Relaxed structures: Ti3Se4

One point defect at a time was put into Ti3Se4: Ti vacancy; Se vacancy (4-fold site); Se vacancy (6-fold site). The perfect cell has 28 atoms. Its lattice was held, and the atoms relaxed.

A neutral Ti vacancy in Ti3Se4 (P63/m), 28-atom cell, relaxed in PBEsol:
27
Lattice="0 0 6.9933 9.7924 0 0 -4.8962 8.4805 0" pbc="T T T"
Se 3.193 0.403 0.861
Ti 5.641 1.112 0.892
Se 7.806 2.576 0.872
Ti 2.994 3.025 0.888
Ti 5.982 4.362 0.884
Se 3.66 5.43 0.881
Se 0.084 5.644 0.891
Se 4.865 2.832 2.623
Se 1.212 2.98 2.623
Ti -1.118 4.171 2.623
Se -2.919 5.964 2.623
Ti -0.713 7.364 2.623
Se 1.699 8.071 2.623
Se 3.193 0.403 4.384
Ti 5.641 1.112 4.353
Se 7.806 2.576 4.373
Ti 2.994 3.025 4.357
Ti 5.982 4.362 4.361
Se 3.66 5.43 4.364
Se 0.084 5.644 4.354
Se 4.889 2.814 6.119
Se 1.195 2.991 6.119
Ti -1.132 4.212 6.119
Ti 1.921 5.442 6.119
Se -2.953 5.966 6.119
Ti -0.718 7.336 6.119
Se 1.729 8.05 6.119

A neutral Se vacancy (4-fold site) in Ti3Se4 (P63/m), 28-atom cell, relaxed in PBEsol:
27
Lattice="0 0 6.9933 9.7924 0 0 -4.8962 8.4805 0" pbc="T T T"
Ti 5.615 1.13 0.814
Se 3.161 0.446 0.866
Se 7.823 2.515 0.886
Ti 3.029 3.05 0.891
Ti 6.03 4.325 0.877
Se 3.694 5.511 0.89
Se 0.027 5.691 0.908
Se 4.922 2.791 2.623
Se 1.191 2.946 2.623
Ti -1.138 4.156 2.623
Ti 1.883 5.358 2.623
Se -2.939 5.951 2.623
Ti -0.826 7.387 2.623
Se 0.027 5.691 4.337
Se 3.161 0.446 4.379
Ti 5.615 1.13 4.431
Se 7.823 2.515 4.359
Ti 3.029 3.05 4.354
Ti 6.03 4.325 4.368
Se 3.694 5.511 4.355
Se 4.876 2.832 6.119
Se 1.215 2.982 6.119
Ti -1.106 4.142 6.119
Ti 1.871 5.428 6.119
Se -2.9 5.931 6.119
Ti -0.723 7.402 6.119
Se 1.747 8.048 6.119

A neutral Se vacancy (6-fold site) in Ti3Se4 (P63/m), 28-atom cell, relaxed in PBEsol:
{"group": "P-6", "cell": {"a": 9.792, "c": 6.993}, "sites": [["Se", "1c", "1/3", "2/3", 0], ["Se", "2i", "2/3", "1/3", 0.2512], ["Se", "3j", 0.351, 0.3001, 0], ["Se", "3k", 0.35, 0.3056, 0.5], ["Se", "6l", 0.0552, 0.3544, 0.2501], ["Ti", "3j", 0.4891, 0.1303, 0], ["Ti", "3k", 0.4875, 0.1277, 0.5], ["Ti", "6l", 0.132, 0.642, 0.2433]]}
